Relaxed structures: SnReS4

Sheets with different numbers of (001) layers were taken from layered SnReS4, stacked as in the bulk. Indices refer to the conventional cell of the ordered crystal (Pmma). Each sheet stands free in vacuum, and its atoms and in-plane lattice relaxed.

SnReS4 (Pmma), relaxed in r2SCAN+rVV10 (VASP):
{"group": "Pmma", "cell": {"a": 9.553, "b": 3.131, "c": 8.129}, "sites": [["Re", "2e", 0.25, 0, 0.7019], ["S", "4i", 0.1026, 0, 0.4677], ["S", "4j", 0.094, 0.5, 0.8252], ["Sn", "2f", 0.25, 0.5, 0.0956]]}

SnReS4 (Pmma), relaxed in rev-vdW-DF2 (VASP):
{"group": "Pmma", "cell": {"a": 9.618, "b": 3.128, "c": 8.061}, "sites": [["Re", "2e", 0.25, 0, 0.7022], ["S", "4i", 0.1034, 0, 0.4657], ["S", "4j", 0.0941, 0.5, 0.827], ["Sn", "2f", 0.25, 0.5, 0.1047]]}

A sheet of SnReS4 (Pmma), 1 layer, unstable to distortion according to a learned potential, relaxed in r2SCAN+rVV10 (VASP):
12
Lattice="3.1515 0 0 0 9.5439 0 0 0 22.7255" pbc="T T F"
Sn 1.576 7.158 6.732
S 1.576 5.626 8.75
S 1.576 8.69 8.75
Re 0 7.158 9.721
S 0 0.979 11.096
S 0 3.793 11.096
S 0 5.751 11.629
S 0 8.565 11.629
Re 0 2.386 13.005
S 1.576 0.854 13.975
S 1.576 3.918 13.975
Sn 1.576 2.386 15.994

A sheet of SnReS4 (Pmma), 1 layer, unstable to distortion according to a learned potential, relaxed in rev-vdW-DF2 (VASP):
12
Lattice="3.1423 0 0 0 9.5991 0 0 0 22.7255" pbc="T T F"
Sn 1.571 7.199 6.72
S 1.571 5.653 8.757
S 1.571 8.746 8.757
Re 0 7.199 9.73
S 0 0.991 11.083
S 0 3.808 11.083
S 0 5.791 11.642
S 0 8.608 11.642
Re 0 2.4 12.995
S 1.571 0.853 13.968
S 1.571 3.946 13.968
Sn 1.571 2.4 16.006

A sheet of SnReS4 (Pmma), 2 layers, relaxed in r2SCAN+rVV10 (VASP):
24
Lattice="3.1357 0 0 0 9.5448 0 0 0 30.725" pbc="T T F"
Sn 1.568 7.159 6.634
S 1.568 5.628 8.65
S 1.568 8.689 8.65
Re 0 7.159 9.638
S 0 0.985 11.013
S 0 3.787 11.013
S 0 5.745 11.54
S 0 8.573 11.54
Re 0 2.386 12.929
S 1.568 0.895 13.923
S 1.568 3.877 13.923
Sn 1.568 7.159 14.604
Sn 1.568 2.386 16.121
S 1.568 5.668 16.802
S 1.568 8.65 16.802
Re 0 7.159 17.796
S 0 0.972 19.185
S 0 3.8 19.185
S 0 5.758 19.712
S 0 8.56 19.712
Re 0 2.386 21.087
S 1.568 0.855 22.075
S 1.568 3.917 22.075
Sn 1.568 2.386 24.091

A sheet of SnReS4 (Pmma), 2 layers, relaxed in rev-vdW-DF2 (VASP):
24
Lattice="3.1313 0 0 0 9.6026 0 0 0 30.725" pbc="T T F"
Sn 1.566 7.202 6.652
S 1.566 5.658 8.688
S 1.566 8.746 8.688
Re 0 7.202 9.678
S 0 1 11.028
S 0 3.801 11.028
S 0 5.785 11.58
S 0 8.619 11.58
Re 0 2.401 12.949
S 1.566 0.896 13.943
S 1.566 3.906 13.943
Sn 1.566 7.202 14.551
Sn 1.566 2.401 16.174
S 1.566 5.697 16.782
S 1.566 8.707 16.782
Re 0 7.202 17.776
S 0 0.984 19.145
S 0 3.817 19.145
S 0 5.802 19.696
S 0 8.602 19.696
Re 0 2.401 21.047
S 1.566 0.857 22.037
S 1.566 3.945 22.037
Sn 1.566 2.401 24.073
